Cs2SnBr3Cl3 (Fmm2)

This crystal was built from Cs2SnCl6 (Fm-3m) by replacing 50% of the Cl by Br in an ordered pattern.

How was it computed?
The geometry is from PBEsol (VASP, 450 eV cutoff) under symmetry constraints. Single-point runs followed with G0W0@PBE (VASP).

Computing times, on virtual CPUs of a shared server
Method | k-points | One run
PBEsol (VASP) | 5×5×5 | not given
rSCAN (VASP) | 5×5×5 | not given
HSE06@PBE (GPAW) | 3×3×3 | 3 min on 4 CPUs
G0W0@PBE (VASP) | 2×2×2 | not given
One run is the wall time to compute the 9-atom cell from scratch, at fixed geometry with those k-points, plus any analysis of its bands, orbitals and charges, which differs between methods.

The G0W0@PBE gap is rough, as its k-mesh is coarse. The formation energy's elemental references include the Br2 molecule.

Where are the atoms?
The crystal is orthorhombic (Fmm2). Its primitive cell in fractional coordinates:
a, b, c = 7.465, 7.535, 7.486 Å; α, β, γ = 59.6°, 60.53°, 59.87°
Br 0.2445 0.2445 0.7555
Br 0.2474 0.7497 0.2503
Br 0.7497 0.2474 0.7526
Cl 0.7672 0.2284 0.2328
Cl 0.7671 0.7671 0.2329
Cl 0.2284 0.7672 0.7716
Sn 0.9981 0.9981 0.0019
Cs 0.2488 0.2488 0.2512
Cs 0.7488 0.7488 0.7512

What is known of its stability?
At 0 K, PBEsol finds no imaginary vibration at the zone centre. Its PBEsol energy of mixing from Cs2SnCl6 and Cs2SnBr6 in the Fm-3m structure is +4 meV/atom.

What does the calculation predict?
Method | Band gap (eV) | Formation energy (eV/atom) | Volume per atom (Å³) | Mean static permittivity
PBEsol | 1.64 | −1.500 | 33.08 | 6.7
G0W0@PBE | 3.88 | n/a | n/a | n/a

In PBEsol the gap is direct; the valence edge is mainly Br p; the conduction edge is mainly Sn s, Cl p and Br p. The machine-learned potential PET-OMat-S disagrees on the volume per atom, giving 37.35 Å³. Local-orbital LDA in the program CP2K disagrees on the volume per atom, giving 30.30 Å³.

What has been measured?
The measured optical gap is 3.59 eV (Zhou et al., 2019; on samples of about this composition whose sites are disordered; an optical onset is not the band gap), while G0W0@PBE gives 3.88 eV. The measured lattice constant a is 10.6422 Å (Zhou et al., 2019; on samples of about this composition whose sites are disordered), while PBEsol gives 10.600 Å for the parent's cell size.